Crystal record: Zr3Co2Si7 (Cmmm)

The starting structure is that of Ho3Co2Si7 (Amm2), with Ho replaced by Zr.

Method
VASP relaxed the atoms and the lattice in PBE, with PBE PAW potentials (Si, Co, Zr_sv), a 520 eV cutoff, Gaussian smearing of 0.1 eV and 7×7×7 k-points along the computed cell's own vectors. The spins are collinear and spin–orbit coupling is left out, so no moment has an orbital part. An atom's moment is the part within a sphere round it, so the atoms' moments needn't add up to the cell's.

Computing times, on virtual CPUs of a shared Intel Xeon server
Method | k-points | Work | Runs | Total CPU time
PBE (VASP) | 7×7×7 | 1 cell of 12 atoms, relaxed | 8 | 3.2 h
A total includes any relaxation, mostly from another method's geometry, and further runs for band edges, spin states, other properties or references, whose cells and meshes can differ.

A machine-learned potential finds that the relaxed structure, once disturbed, distorts and gains about 22 meV per atom or more. The PBE formation energy is against the pure elements, each relaxed by the same method, and has no fitted corrections. In a test on known compounds, such values lay typically 0.05 eV per atom from measured enthalpies, and over 0.18 in one case of ten. It doesn't show whether the crystal is stable against other compounds.

Structure
The crystal is orthorhombic (Cmmm). Its 12-atom cell in extended XYZ format, in Å:
12
Lattice="0 -3.9575 0 3.8768 0 0 0 1.9787 11.7599" pbc="T T T"
Si 0 0 8.746
Si 0 -1.979 1.407
Si 1.938 -1.979 8.737
Si 0 0 0.148
Si 0 0 4.569
Si 1.938 0 6.657
Si 1.938 -1.979 4.578
Co 0 -1.979 3.597
Co 0 -1.979 9.718
Zr 1.938 0 2.294
Zr 1.938 0 11.021
Zr 0 -1.979 6.657

Spin moments in μB, in the same order of atoms:
PBE: 0.00 0.00 0.00 0.00 0.00 0.00 0.00 0.00 0.00 0.00 0.00 0.00

Results
Net spin moment of the 12-atom cell: PBE gives 0.00 μB
Formation energy: PBE gives −0.639 eV/atom
Volume: PBE gives 15.04 Å³ per atom

In PBE the state given has no atom with a moment of 0.1 μB or more, and no gap or one of under 0.1 eV. Its spins started with sizes of 2.5 μB on Co. The crystal was first relaxed from a start with parallel spins, and two other patterns of signs were then tried at that geometry. Both ended with much the same moments as the first. An order that wasn't tried may lie lower. The relaxation kept the symmetry of the atoms and their starting spins. Any distortions of under 0.02 Å were then averaged out. The crystal started in the space group Amm2 and ended in Cmmm.